Li9Bi2Sb (Immm)

Li9Bi2Sb was modelled from Li3Sb (Fm-3m) by replacing 66.7% of the Sb by Bi in an ordered pattern.

Method
Structure relaxed by PBEsol in the program VASP. Also run on that structure: LAK (VASP). Relaxed separately: the machine-learned potential PET-OMAD-S+D3(BJ).

Computing times, on virtual CPUs of a shared server
Method | k-points | One run
PBEsol (VASP) | 6×6×6 | 4.3 min on 1 CPU
LAK (VASP) | 6×6×6 | 5.9 min on 4 CPUs
PET-OMAD-S+D3(BJ) | n/a | under 1 s on 1 CPU
One run is the wall time to compute the 12-atom cell from scratch, at fixed geometry with those k-points, plus any analysis of its bands, orbitals and charges, which differs between methods.

Spin-orbit coupling is left out of the properties listed below, though the crystal holds Bi.

Properties
Property | PBEsol | PET-OMAD-S+D3(BJ) | LAK
Band gap (eV) | 0.48 | n/a | 0.67
Formation energy (eV/atom) | −0.597 | −0.660 | n/a
Volume per atom (Å³) | 17.92 | 16.40 | n/a
Bulk modulus (GPa) | 31 | 35 | n/a
Harmonic-mean hole mass (m_e) | 0.23 | n/a | n/a
Shear modulus (GPa) | 25 | 26 | n/a
Debye temperature from elasticity (K) | 289 | 291 | n/a

In PBEsol the gap is indirect; the valence edge is mainly Bi p and Sb p; the conduction edge is mainly Li s, Li p and Bi s.

Stability
At 0 K, PBEsol finds no imaginary vibration at the zone centre.

Structure
data_Li9Bi2Sb
_symmetry_space_group_name_H-M 'Immm'
_symmetry_Int_Tables_number 71
_cell_length_a 4.665
_cell_length_b 6.589
_cell_length_c 13.991
_cell_angle_alpha 90
_cell_angle_beta 90
_cell_angle_gamma 90
loop_
_atom_site_label
_atom_site_fract_x
_atom_site_fract_y
_atom_site_fract_z
Li1 0.5 0 0.1685
Li2 0 0.5 0
Li3 0 0.2469 0.1643
Li4 0.5 0.2437 0
Bi1 0 0 0.3336
Sb1 0 0 0